Relaxed structures: Al6C3N2

In Al6C3N2, every N atom was replaced by O, P or As. Each began in the structure of Al6C3N2, and the atoms and the lattice relaxed within its symmetry.

Al6C3O2 (R-3m), held on the lattice of Al6C3N2, relaxed in PBE (VASP):
{"group": "R-3m", "cell": {"a": 3.275, "c": 40.514}, "sites": [["Al", "6c", 0, 0, 0.1915], ["Al", "6c", 0, 0, 0.3109], ["Al", "6c", 0, 0, 0.4123], ["C", "3b", 0, 0, 0.5], ["C", "6c", 0, 0, 0.3649], ["O", "6c", 0, 0, 0.2398]]}
